Relaxed structures: In4GaAsSb4

Hydrostatic pressure was applied to In4GaAsSb4. The atoms and the lattice relaxed at each pressure.

In4GaAsSb4 (R3m), relaxed in HSE06:
{"group": "R3m", "cell": {"a": 4.513, "c": 55.325}, "sites": [["As", "3a", 0, 0, 0.8489], ["Ga", "3a", 0, 0, 0.4014], ["In", "3a", 0, 0, 0.002], ["In", "3a", 0, 0, 0.1965], ["In", "3a", 0, 0, 0.5994], ["In", "3a", 0, 0, 0.801], ["Sb", "3a", 0, 0, 0.0532], ["Sb", "3a", 0, 0, 0.2478], ["Sb", "3a", 0, 0, 0.4495], ["Sb", "3a", 0, 0, 0.6504]]}

In4GaAsSb4 (R3m), relaxed in HISS:
{"group": "R3m", "cell": {"a": 4.481, "c": 54.935}, "sites": [["As", "3a", 0, 0, 0.8489], ["Ga", "3a", 0, 0, 0.4014], ["In", "3a", 0, 0, 0.002], ["In", "3a", 0, 0, 0.1965], ["In", "3a", 0, 0, 0.5993], ["In", "3a", 0, 0, 0.801], ["Sb", "3a", 0, 0, 0.0532], ["Sb", "3a", 0, 0, 0.2478], ["Sb", "3a", 0, 0, 0.4495], ["Sb", "3a", 0, 0, 0.6504]]}

In4GaAsSb4 (R3m), at 1.5 GPa, relaxed in r2SCAN:
{"group": "R3m", "cell": {"a": 4.471, "c": 54.85}, "sites": [["As", "3a", 0, 0, 0.1511], ["Ga", "3a", 0, 0, 0.5986], ["In", "3a", 0, 0, 0.1989], ["In", "3a", 0, 0, 0.4006], ["In", "3a", 0, 0, 0.8037], ["In", "3a", 0, 0, 0.9978], ["Sb", "3a", 0, 0, 0.3496], ["Sb", "3a", 0, 0, 0.5507], ["Sb", "3a", 0, 0, 0.7524], ["Sb", "3a", 0, 0, 0.9466]]}

In4GaAsSb4 (R3m), at 1.5 GPa, relaxed in PBEsol:
{"group": "R3m", "cell": {"a": 4.448, "c": 54.549}, "sites": [["As", "3a", 0, 0, 0.849], ["Ga", "3a", 0, 0, 0.4012], ["In", "3a", 0, 0, 0.0023], ["In", "3a", 0, 0, 0.1962], ["In", "3a", 0, 0, 0.5994], ["In", "3a", 0, 0, 0.8011], ["Sb", "3a", 0, 0, 0.0535], ["Sb", "3a", 0, 0, 0.2476], ["Sb", "3a", 0, 0, 0.4493], ["Sb", "3a", 0, 0, 0.6504]]}

In4GaAsSb4 (R3m), at 1.5 GPa, relaxed in HSE06:
{"group": "R3m", "cell": {"a": 4.468, "c": 54.805}, "sites": [["As", "3a", 0, 0, 0.1511], ["Ga", "3a", 0, 0, 0.5987], ["In", "3a", 0, 0, 0.1989], ["In", "3a", 0, 0, 0.4006], ["In", "3a", 0, 0, 0.8035], ["In", "3a", 0, 0, 0.9979], ["Sb", "3a", 0, 0, 0.3496], ["Sb", "3a", 0, 0, 0.5506], ["Sb", "3a", 0, 0, 0.7523], ["Sb", "3a", 0, 0, 0.9467]]}

In4GaAsSb4 (R3m), at 1.5 GPa, relaxed in HISS:
{"group": "R3m", "cell": {"a": 4.44, "c": 54.468}, "sites": [["As", "3a", 0, 0, 0.8489], ["Ga", "3a", 0, 0, 0.4013], ["In", "3a", 0, 0, 0.0021], ["In", "3a", 0, 0, 0.1965], ["In", "3a", 0, 0, 0.5994], ["In", "3a", 0, 0, 0.801], ["Sb", "3a", 0, 0, 0.0533], ["Sb", "3a", 0, 0, 0.2477], ["Sb", "3a", 0, 0, 0.4494], ["Sb", "3a", 0, 0, 0.6504]]}

In4GaAsSb4 (R3m), at 3 GPa, relaxed in r2SCAN:
{"group": "R3m", "cell": {"a": 4.431, "c": 54.395}, "sites": [["As", "3a", 0, 0, 0.849], ["Ga", "3a", 0, 0, 0.4013], ["In", "3a", 0, 0, 0.0023], ["In", "3a", 0, 0, 0.1963], ["In", "3a", 0, 0, 0.5994], ["In", "3a", 0, 0, 0.8011], ["Sb", "3a", 0, 0, 0.0535], ["Sb", "3a", 0, 0, 0.2475], ["Sb", "3a", 0, 0, 0.4493], ["Sb", "3a", 0, 0, 0.6504]]}

In4GaAsSb4 (R3m), at 3 GPa, relaxed in PBEsol:
{"group": "R3m", "cell": {"a": 4.408, "c": 54.094}, "sites": [["As", "3a", 0, 0, 0.8491], ["Ga", "3a", 0, 0, 0.4012], ["In", "3a", 0, 0, 0.0024], ["In", "3a", 0, 0, 0.1962], ["In", "3a", 0, 0, 0.5994], ["In", "3a", 0, 0, 0.8011], ["Sb", "3a", 0, 0, 0.0535], ["Sb", "3a", 0, 0, 0.2475], ["Sb", "3a", 0, 0, 0.4493], ["Sb", "3a", 0, 0, 0.6504]]}

In4GaAsSb4 (R3m), at 3 GPa, relaxed in HSE06:
{"group": "R3m", "cell": {"a": 4.428, "c": 54.353}, "sites": [["As", "3a", 0, 0, 0.849], ["Ga", "3a", 0, 0, 0.4013], ["In", "3a", 0, 0, 0.0022], ["In", "3a", 0, 0, 0.1964], ["In", "3a", 0, 0, 0.5994], ["In", "3a", 0, 0, 0.8011], ["Sb", "3a", 0, 0, 0.0533], ["Sb", "3a", 0, 0, 0.2476], ["Sb", "3a", 0, 0, 0.4493], ["Sb", "3a", 0, 0, 0.6503]]}

In4GaAsSb4 (R3m), at 3 GPa, relaxed in HISS:
{"group": "R3m", "cell": {"a": 4.404, "c": 54.058}, "sites": [["As", "3a", 0, 0, 0.151], ["Ga", "3a", 0, 0, 0.5987], ["In", "3a", 0, 0, 0.1989], ["In", "3a", 0, 0, 0.4006], ["In", "3a", 0, 0, 0.8036], ["In", "3a", 0, 0, 0.9978], ["Sb", "3a", 0, 0, 0.3496], ["Sb", "3a", 0, 0, 0.5507], ["Sb", "3a", 0, 0, 0.7524], ["Sb", "3a", 0, 0, 0.9467]]}

In4GaAsSb4 (R3m), at 4.5 GPa, relaxed in r2SCAN:
{"group": "R3m", "cell": {"a": 4.395, "c": 53.993}, "sites": [["As", "3a", 0, 0, 0.849], ["Ga", "3a", 0, 0, 0.4012], ["In", "3a", 0, 0, 0.0024], ["In", "3a", 0, 0, 0.1963], ["In", "3a", 0, 0, 0.5994], ["In", "3a", 0, 0, 0.8011], ["Sb", "3a", 0, 0, 0.0535], ["Sb", "3a", 0, 0, 0.2475], ["Sb", "3a", 0, 0, 0.4492], ["Sb", "3a", 0, 0, 0.6503]]}

In4GaAsSb4 (R3m), at 4.5 GPa, relaxed in PBEsol:
{"group": "R3m", "cell": {"a": 4.372, "c": 53.687}, "sites": [["As", "3a", 0, 0, 0.1509], ["Ga", "3a", 0, 0, 0.5989], ["In", "3a", 0, 0, 0.1988], ["In", "3a", 0, 0, 0.4006], ["In", "3a", 0, 0, 0.8039], ["In", "3a", 0, 0, 0.9975], ["Sb", "3a", 0, 0, 0.3497], ["Sb", "3a", 0, 0, 0.5508], ["Sb", "3a", 0, 0, 0.7526], ["Sb", "3a", 0, 0, 0.9464]]}

In4GaAsSb4 (R3m), at 4.5 GPa, relaxed in HSE06:
{"group": "R3m", "cell": {"a": 4.393, "c": 53.955}, "sites": [["As", "3a", 0, 0, 0.8491], ["Ga", "3a", 0, 0, 0.4012], ["In", "3a", 0, 0, 0.0023], ["In", "3a", 0, 0, 0.1964], ["In", "3a", 0, 0, 0.5994], ["In", "3a", 0, 0, 0.8011], ["Sb", "3a", 0, 0, 0.0534], ["Sb", "3a", 0, 0, 0.2476], ["Sb", "3a", 0, 0, 0.4493], ["Sb", "3a", 0, 0, 0.6503]]}

In4GaAsSb4 (R3m), at 4.5 GPa, relaxed in HISS:
{"group": "R3m", "cell": {"a": 4.371, "c": 53.691}, "sites": [["As", "3a", 0, 0, 0.151], ["Ga", "3a", 0, 0, 0.5988], ["In", "3a", 0, 0, 0.1989], ["In", "3a", 0, 0, 0.4006], ["In", "3a", 0, 0, 0.8036], ["In", "3a", 0, 0, 0.9978], ["Sb", "3a", 0, 0, 0.3497], ["Sb", "3a", 0, 0, 0.5507], ["Sb", "3a", 0, 0, 0.7524], ["Sb", "3a", 0, 0, 0.9466]]}

In4GaAsSb4 (R3m), at 6 GPa, relaxed in r2SCAN:
{"group": "R3m", "cell": {"a": 4.363, "c": 53.633}, "sites": [["As", "3a", 0, 0, 0.1509], ["Ga", "3a", 0, 0, 0.5988], ["In", "3a", 0, 0, 0.1988], ["In", "3a", 0, 0, 0.4006], ["In", "3a", 0, 0, 0.8038], ["In", "3a", 0, 0, 0.9976], ["Sb", "3a", 0, 0, 0.3497], ["Sb", "3a", 0, 0, 0.5508], ["Sb", "3a", 0, 0, 0.7526], ["Sb", "3a", 0, 0, 0.9464]]}

In4GaAsSb4 (R3m), at 6 GPa, relaxed in PBEsol:
{"group": "R3m", "cell": {"a": 4.339, "c": 53.321}, "sites": [["As", "3a", 0, 0, 0.8492], ["Ga", "3a", 0, 0, 0.4011], ["In", "3a", 0, 0, 0.0025], ["In", "3a", 0, 0, 0.1961], ["In", "3a", 0, 0, 0.5994], ["In", "3a", 0, 0, 0.8012], ["Sb", "3a", 0, 0, 0.0536], ["Sb", "3a", 0, 0, 0.2473], ["Sb", "3a", 0, 0, 0.4492], ["Sb", "3a", 0, 0, 0.6503]]}

In4GaAsSb4 (R3m), at 6 GPa, relaxed in HSE06:
{"group": "R3m", "cell": {"a": 4.361, "c": 53.598}, "sites": [["As", "3a", 0, 0, 0.8491], ["Ga", "3a", 0, 0, 0.4011], ["In", "3a", 0, 0, 0.0023], ["In", "3a", 0, 0, 0.1963], ["In", "3a", 0, 0, 0.5995], ["In", "3a", 0, 0, 0.8012], ["Sb", "3a", 0, 0, 0.0534], ["Sb", "3a", 0, 0, 0.2475], ["Sb", "3a", 0, 0, 0.4492], ["Sb", "3a", 0, 0, 0.6503]]}

In4GaAsSb4 (R3m), at 6 GPa, relaxed in HISS:
{"group": "R3m", "cell": {"a": 4.341, "c": 53.36}, "sites": [["As", "3a", 0, 0, 0.8491], ["Ga", "3a", 0, 0, 0.4012], ["In", "3a", 0, 0, 0.0023], ["In", "3a", 0, 0, 0.1964], ["In", "3a", 0, 0, 0.5994], ["In", "3a", 0, 0, 0.8011], ["Sb", "3a", 0, 0, 0.0534], ["Sb", "3a", 0, 0, 0.2475], ["Sb", "3a", 0, 0, 0.4492], ["Sb", "3a", 0, 0, 0.6503]]}
